Relaxed structures: GaAlSSe2

One point defect at a time was put into GaAlSSe2: Al vacancy; Al-on-Ga antisite; Se vacancy (next to 2 Al and 1 Ga). The perfect cell has 30 atoms. Its lattice was held, and the atoms relaxed.

A neutral Al vacancy in GaAlSSe2 (Cc), 30-atom cell, spin-polarized, relaxed in HSE06:
29
Lattice="1.192 -5.8434 6.3223 1.192 5.8434 6.3223 -8.7436 0 6.3369" pbc="T T T"
S -2.145 1.076 3.96
Al 0.832 2.825 6.223
Al -2.373 -2.986 6.372
Ga -5.409 -1.092 6.441
Se -0.273 0.789 6.939
Se -0.03 -3.064 7.012
Se -6.689 0.843 7.146
Se -3.318 2.833 7.136
S 0.035 4.638 7.157
S -3.376 -1.238 7.25
Ga 0.236 1.219 9.251
Al -0.051 -2.956 9.448
Al -3.426 2.882 9.55
Ga -6.426 0.937 9.575
Ga -3.096 -4.736 9.674
Se -7.918 -0.872 10.228
Se -0.906 -0.795 10.228
Se -7.667 2.992 10.177
Se -4.319 -2.824 10.288
Se -1.096 3.024 10.27
Se -4.46 4.924 10.342
S -4.407 1.141 10.48
Al -4.42 -2.927 12.608
Ga -7.503 -1.084 12.596
Ga -0.843 -1.02 12.712
S -5.491 -1.198 13.501
Se -2.203 0.837 13.509
Se -5.663 2.451 13.467
S -6.329 2.203 15.601

A neutral Al vacancy in GaAlSSe2 (Cc), 30-atom cell, spin-polarized, relaxed in PBEsol:
29
Lattice="1.1577 -5.7446 6.2516 1.1577 5.7446 6.2516 -8.6591 0 6.2975" pbc="T T T"
S -2.114 1.003 3.968
Al 0.822 2.774 6.149
Al -2.358 -2.927 6.309
Ga -5.413 -1.149 6.4
Se -0.017 -3.084 6.923
Se -0.35 0.766 6.85
Se -6.675 0.819 7.09
Se -3.266 2.695 7.065
S 0.054 4.593 7.121
S -3.35 -1.161 7.183
Ga 0.239 1.19 9.155
Al -0.093 -2.91 9.352
Ga -6.419 0.954 9.519
Al -3.409 2.85 9.478
Ga -3.096 -4.662 9.576
Se -7.893 -0.856 10.123
Se -1.024 -0.774 10.112
Se -1.074 3.043 10.146
Se -7.592 3.052 10.07
Se -4.252 -2.683 10.156
Se -4.508 4.873 10.224
S -4.423 1.163 10.52
Al -4.403 -2.881 12.487
Ga -7.463 -1.064 12.477
Ga -0.86 -1.03 12.584
Se -5.552 2.298 13.261
S -5.447 -1.136 13.399
Se -2.267 0.802 13.358
S -6.237 2.113 15.447

A neutral Al vacancy in GaAlSSe2 (Cc), 30-atom cell, spin-polarized, relaxed in r2SCAN:
29
Lattice="1.1889 -5.8136 6.3094 1.1889 5.8136 6.3094 -8.7265 0 6.325" pbc="T T T"
S -2.15 1.043 3.952
Al 0.835 2.824 6.222
Al -2.363 -2.955 6.357
Ga -5.41 -1.088 6.437
Se -0.287 0.793 6.928
Se -0.022 -3.057 6.992
Se -6.687 0.849 7.132
Se -3.31 2.809 7.12
S 0.039 4.649 7.138
S -3.363 -1.194 7.219
Ga 0.239 1.185 9.244
Al -0.052 -2.958 9.428
Al -3.412 2.866 9.535
Ga -3.103 -4.719 9.65
Ga -6.419 0.936 9.563
Se -7.889 -0.872 10.205
Se -0.942 -0.808 10.205
Se -7.653 2.994 10.163
Se -1.082 3.015 10.243
Se -4.296 -2.784 10.259
Se -4.471 4.9 10.321
S -4.396 1.123 10.464
Al -4.415 -2.899 12.584
Ga -7.492 -1.064 12.566
Ga -0.846 -1.013 12.689
Se -5.634 2.42 13.436
S -5.48 -1.165 13.474
Se -2.215 0.841 13.475
S -6.29 2.106 15.586

A neutral Al-on-Ga antisite in GaAlSSe2 (Cc), 30-atom cell, relaxed in HSE06:
30
Lattice="1.192 -5.8434 6.3223 1.192 5.8434 6.3223 -8.7436 0 6.3369" pbc="T T T"
S -2.249 1.085 3.959
Al -2.346 -2.875 6.306
Ga -5.373 -1.008 6.339
Al 0.969 2.967 6.302
Se -0.022 -2.988 7.034
Se -3.335 2.854 7.046
S -3.31 -1.086 7.128
Se -6.712 0.916 7.084
Se -0.096 0.918 7.056
S 0.005 4.759 7.115
Ga -3.12 -4.838 9.495
Al -6.717 -2.969 9.478
Al -0.095 -2.968 9.462
Al -6.438 1.008 9.497
Ga 0.189 1.008 9.489
Al -3.412 2.872 9.474
Se -4.395 -2.856 10.212
Se -7.76 -0.907 10.227
Se -1.155 -0.916 10.218
Se -7.706 2.968 10.209
Se -1.088 2.992 10.201
Se -4.467 4.928 10.229
S -4.402 1.094 10.28
Al -4.466 -2.875 12.64
Ga -7.492 -1.001 12.663
Ga -0.867 -1.007 12.651
Se -2.213 0.915 13.384
Se -5.453 2.85 13.372
S -5.431 -1.085 13.457
S -6.492 1.085 16.616

A neutral Al-on-Ga antisite in GaAlSSe2 (Cc), 30-atom cell, relaxed in PBEsol:
30
Lattice="1.1577 -5.7446 6.2516 1.1577 5.7446 6.2516 -8.6591 0 6.2975" pbc="T T T"
S -2.209 1.011 3.954
Al 0.942 2.926 6.237
Al -2.332 -2.817 6.25
Ga -5.332 -0.994 6.291
Se -0.006 -3.012 6.941
Se -6.72 0.895 7.009
Se -0.184 0.897 6.965
Se -3.279 2.732 6.962
S -3.269 -1.011 7.091
S 0.006 4.735 7.07
Ga -3.115 -4.754 9.408
Al -6.662 -2.93 9.403
Al -0.119 -2.926 9.366
Al -6.392 0.993 9.421
Ga 0.152 0.994 9.392
Al -3.393 2.815 9.388
Se -4.337 -2.733 10.098
Se -7.768 -0.89 10.128
Se -1.24 -0.895 10.097
Se -7.609 2.996 10.107
Se -1.068 3.018 10.077
Se -4.511 4.85 10.117
S -4.35 1.018 10.217
Al -4.447 -2.817 12.523
Ga -0.9 -0.991 12.523
Ga -7.446 -0.986 12.558
Se -2.294 0.895 13.233
Se -5.393 2.727 13.229
S -5.384 -1.009 13.36
S -6.444 1.008 16.487

A neutral Al-on-Ga antisite in GaAlSSe2 (Cc), 30-atom cell, relaxed in r2SCAN:
30
Lattice="1.1889 -5.8136 6.3094 1.1889 5.8136 6.3094 -8.7265 0 6.325" pbc="T T T"
S -2.241 1.054 3.949
Al -2.338 -2.85 6.296
Ga -5.364 -0.998 6.326
Al 0.969 2.963 6.293
Se -0.017 -2.983 7.021
Se -0.11 0.918 7.041
Se -3.322 2.83 7.03
S -3.301 -1.054 7.109
Se -6.711 0.917 7.067
S 0.007 4.761 7.099
Al -0.093 -2.961 9.447
Ga -3.115 -4.819 9.478
Al -6.701 -2.966 9.462
Al -6.429 0.997 9.481
Ga 0.186 0.997 9.473
Al -3.399 2.848 9.458
Se -4.381 -2.831 10.189
Se -7.758 -0.91 10.208
Se -1.168 -0.915 10.197
Se -7.687 2.964 10.189
Se -1.078 2.988 10.179
Se -4.471 4.898 10.206
S -4.388 1.064 10.257
Al -4.454 -2.849 12.616
Ga -7.48 -0.991 12.643
Ga -0.868 -0.995 12.628
Se -5.438 2.826 13.345
S -5.417 -1.053 13.427
Se -2.222 0.916 13.356
S -6.477 1.051 16.58

A neutral Se vacancy (next to 2 Al and 1 Ga) in GaAlSSe2 (Cc), 30-atom cell, relaxed in HSE06:
29
Lattice="1.192 -5.8434 6.3223 1.192 5.8434 6.3223 -8.7436 0 6.3369" pbc="T T T"
S -2.141 0.995 3.915
Al -2.349 -2.899 6.289
Ga -5.347 -0.913 6.356
Se -0.017 -3 6.94
Se -6.782 0.94 6.933
Al 1.074 2.948 6.92
S 0.101 4.845 7.023
S -3.283 -1.1 7.13
Se -0.096 0.908 7.054
Se -3.333 2.805 7.059
Al 0.348 -3.289 9.342
Ga -7.117 1.514 9.39
Ga -3.03 -4.803 9.489
Ga 0.204 0.904 9.537
Al -3.605 2.883 9.475
Al -6.638 -2.895 9.557
Se -4.291 -2.771 10.196
Se -0.819 -1.204 10.183
Se -7.822 -0.916 10.22
Se -1.243 2.804 10.19
Se -4.435 5.021 10.239
S -5.008 1.398 10.253
Al -4.46 -2.89 12.609
Ga -0.831 -1.101 12.634
Ga -7.461 -1.035 12.589
Se -2.154 0.858 13.366
Se -5.33 2.852 13.441
S -5.473 -1.178 13.559
S -6.443 1.096 16.545

A neutral Se vacancy (next to 2 Al and 1 Ga) in GaAlSSe2 (Cc), 30-atom cell, relaxed in PBEsol:
29
Lattice="1.1577 -5.7446 6.2516 1.1577 5.7446 6.2516 -8.6591 0 6.2975" pbc="T T T"
S -2.11 0.924 3.9
Al -2.326 -2.831 6.245
Ga -5.311 -0.9 6.314
Al 1.033 2.9 6.775
Se 0.007 -3.016 6.864
Se -6.788 0.921 6.89
Se -0.191 0.884 6.947
S 0.096 4.826 6.942
Se -3.284 2.692 6.979
S -3.244 -1.021 7.103
Al 0.338 -3.22 9.287
Ga -3.033 -4.708 9.402
Ga 0.17 0.909 9.424
Ga -7.032 1.475 9.362
Al -3.571 2.821 9.396
Al -6.587 -2.858 9.46
Se -4.244 -2.648 10.088
Se -0.912 -1.177 10.052
Se -7.824 -0.905 10.119
Se -1.205 2.854 10.066
Se -4.478 4.943 10.132
S -4.915 1.277 10.185
Al -4.45 -2.828 12.503
Ga -0.875 -1.074 12.502
Ga -7.414 -1.013 12.489
Se -2.239 0.85 13.214
Se -5.283 2.732 13.269
S -5.429 -1.098 13.477
S -6.391 1.019 16.408

A neutral Se vacancy (next to 2 Al and 1 Ga) in GaAlSSe2 (Cc), 30-atom cell, relaxed in r2SCAN:
29
Lattice="1.1889 -5.8136 6.3094 1.1889 5.8136 6.3094 -8.7265 0 6.325" pbc="T T T"
S -2.14 0.962 3.903
Al -2.337 -2.871 6.283
Ga -5.337 -0.901 6.349
Se -0.008 -2.992 6.933
Se -6.777 0.941 6.931
Al 1.072 2.945 6.873
Se -0.107 0.911 7.029
Se -3.322 2.784 7.044
S 0.098 4.844 6.999
S -3.269 -1.064 7.115
Al 0.348 -3.277 9.339
Ga -7.099 1.489 9.398
Ga -3.033 -4.784 9.472
Al -6.623 -2.894 9.535
Ga 0.204 0.902 9.513
Al -3.59 2.851 9.463
Se -4.281 -2.747 10.176
Se -0.837 -1.196 10.158
Se -7.822 -0.924 10.201
S -4.975 1.343 10.228
Se -1.228 2.807 10.169
Se -4.441 4.985 10.221
Al -4.451 -2.862 12.591
Ga -0.838 -1.086 12.607
Ga -7.448 -1.022 12.569
Se -2.167 0.863 13.336
Se -5.319 2.83 13.404
S -5.456 -1.136 13.527
S -6.428 1.064 16.512
